Relaxed structures: CrPt6Au

In CrPt6Au, one Au atom in 4 was replaced by Ni or Ga. All runs used one cell of 32 atoms, in which the atoms and the lattice relaxed.

CrPt6Au (P4/mmm), spin-polarized, relaxed in r2SCAN+rVV10:
{"group": "P4/mmm", "cell": {"a": 3.913, "c": 7.882}, "sites": [["Au", "1b", 0, 0, 0.5], ["Cr", "1a", 0, 0, 0], ["Pt", "1c", 0.5, 0.5, 0], ["Pt", "1d", 0.5, 0.5, 0.5], ["Pt", "4i", 0, 0.5, 0.2385]]}

Ni substituting for Au in CrPt6Au (P4/mmm), 1 in 4, spin-polarized, relaxed in r2SCAN:
{"group": "I4/mmm", "cell": {"a": 7.831, "c": 15.758}, "sites": [["Au", "2b", 0, 0, 0.5], ["Au", "4c", 0, 0.5, 0], ["Cr", "4d", 0, 0.5, 0.25], ["Cr", "4e", 0, 0, 0.2508], ["Ni", "2a", 0, 0, 0], ["Pt", "8f", 0.25, 0.25, 0.25], ["Pt", "8h", 0.2424, 0.2424, 0], ["Pt", "16n", 0, 0.2461, 0.129], ["Pt", "16n", 0, 0.2508, 0.37]]}

Ni substituting for Au in CrPt6Au (P4/mmm), 1 in 4, spin-polarized, relaxed in PBEsol:
{"group": "I4/mmm", "cell": {"a": 7.767, "c": 15.607}, "sites": [["Au", "2b", 0, 0, 0.5], ["Au", "4c", 0, 0.5, 0], ["Cr", "4d", 0, 0.5, 0.25], ["Cr", "4e", 0, 0, 0.2506], ["Ni", "2a", 0, 0, 0], ["Pt", "8f", 0.25, 0.25, 0.25], ["Pt", "8h", 0.2429, 0.2429, 0], ["Pt", "16n", 0, 0.246, 0.1297], ["Pt", "16n", 0, 0.2508, 0.3692]]}

Ni substituting for Au in CrPt6Au (P4/mmm), 1 in 4, spin-polarized, relaxed in r2SCAN+rVV10:
{"group": "I4/mmm", "cell": {"a": 7.8, "c": 15.69}, "sites": [["Au", "2b", 0, 0, 0.5], ["Au", "4c", 0, 0.5, 0], ["Cr", "4d", 0, 0.5, 0.25], ["Cr", "4e", 0, 0, 0.2508], ["Ni", "2a", 0, 0, 0], ["Pt", "8f", 0.25, 0.25, 0.25], ["Pt", "8h", 0.2426, 0.2426, 0], ["Pt", "16n", 0, 0.2462, 0.129], ["Pt", "16n", 0, 0.2509, 0.3701]]}

Ga substituting for Au in CrPt6Au (P4/mmm), 1 in 4, spin-polarized, relaxed in r2SCAN:
{"group": "I4/mmm", "cell": {"a": 7.831, "c": 15.839}, "sites": [["Au", "2b", 0, 0, 0.5], ["Au", "4c", 0, 0.5, 0], ["Cr", "4d", 0, 0.5, 0.25], ["Cr", "4e", 0, 0, 0.2515], ["Ga", "2a", 0, 0, 0], ["Pt", "8f", 0.25, 0.25, 0.25], ["Pt", "8h", 0.2424, 0.2424, 0], ["Pt", "16n", 0, 0.2473, 0.1303], ["Pt", "16n", 0, 0.2506, 0.3699]]}

Ga substituting for Au in CrPt6Au (P4/mmm), 1 in 4, spin-polarized, relaxed in PBEsol:
{"group": "I4/mmm", "cell": {"a": 7.772, "c": 15.701}, "sites": [["Au", "2b", 0, 0, 0.5], ["Au", "4c", 0, 0.5, 0], ["Cr", "4d", 0, 0.5, 0.25], ["Cr", "4e", 0, 0, 0.2515], ["Ga", "2a", 0, 0, 0], ["Pt", "8f", 0.25, 0.25, 0.25], ["Pt", "8h", 0.2426, 0.2426, 0], ["Pt", "16n", 0, 0.2475, 0.131], ["Pt", "16n", 0, 0.2506, 0.3693]]}

Ga substituting for Au in CrPt6Au (P4/mmm), 1 in 4, spin-polarized, relaxed in r2SCAN+rVV10:
{"group": "I4/mmm", "cell": {"a": 7.802, "c": 15.767}, "sites": [["Au", "2b", 0, 0, 0.5], ["Au", "4c", 0, 0.5, 0], ["Cr", "4d", 0, 0.5, 0.25], ["Cr", "4e", 0, 0, 0.2515], ["Ga", "2a", 0, 0, 0], ["Pt", "8f", 0.25, 0.25, 0.25], ["Pt", "8h", 0.2427, 0.2427, 0], ["Pt", "16n", 0, 0.2473, 0.1301], ["Pt", "16n", 0, 0.2507, 0.37]]}
